Computed properties of Zn3Cd3SnGe5As12 (P1)

Zn3Cd3SnGe5As12 was derived from MgCdGe2As4 (I-4) by rearranging the Mg and Cd atoms into a pattern of space group P1, then replacing Mg by Zn, then replacing 16.7% of the Ge by Sn in an ordered pattern.

Method
r2SCAN: meta-GGA DFT (our DFT code), gave the structure
HSE06: hybrid DFT (VASP), at the r2SCAN geometry

Computing times, on virtual CPUs of a shared AMD EPYC server
Method | k-points | One run
r2SCAN (our DFT code) | 3×3×3 | 2.5 min on 4 CPUs
r2SCAN (VASP) | 3×3×3 | not given
r2SCAN+rVV10 (our DFT code) | 3×3×3 | 90 s on 2 CPUs
HSE06 (VASP) | 2×2×2 | not given
CAM-B3LYP (our DFT code) | 2×2×2 | 88 s on 4 CPUs
One run is the wall time to compute the 24-atom cell from scratch, at fixed geometry with those k-points, plus any analysis of its bands, orbitals and charges, which differs between methods.

Properties
Property | r2SCAN | HSE06
Band gap (eV) | 0.24 | 0.65
Formation energy (eV/atom) | −0.186 | n/a
Volume per atom (Å³) | 24.33 | n/a

The r2SCAN gap is so narrow that the bands may be crossed or inverted. CAM-B3LYP typically makes a semiconductor's gap 2.5 eV too wide. The hybrid CAM-B3LYP in our DFT code disagrees on the band gap, giving 2.85 eV.

Stability
At 0 K, the machine-learned potential MACE-MPA-0 finds no imaginary vibration at the zone centre.

Structure
The crystal is triclinic (P1). Its primitive cell in extended XYZ format, in Å:
24
Lattice="-2.9236 -2.9233 -5.6855 -2.9309 -2.931 5.6931 -11.6937 5.8388 0.0035" pbc="T T T"
Zn -11.655 5.786 -0.001
Zn -5.937 0.051 -0.009
Zn -11.703 2.912 -2.861
Cd -11.631 -0.024 0.025
Cd -5.887 -2.87 -2.829
Cd -8.713 -0.036 2.87
Sn -2.946 -2.884 -0.006
Ge -8.722 -3.013 0.023
Ge -8.814 2.963 -0.016
Ge -5.821 -2.937 2.835
Ge -8.805 0.007 -2.847
Ge -11.704 2.903 2.861
As -13.154 1.479 1.539
As -4.259 -1.433 -4.313
As -7.3 1.584 1.355
As -16.077 1.325 -1.424
As -7.199 -1.591 4.355
As -10.175 1.536 -1.49
As -4.579 -1.418 1.411
As -10.179 -1.684 1.45
As -13.176 1.42 -4.236
As -13.088 4.433 -1.5
As -7.462 -1.382 -1.334
As -10.36 1.457 4.278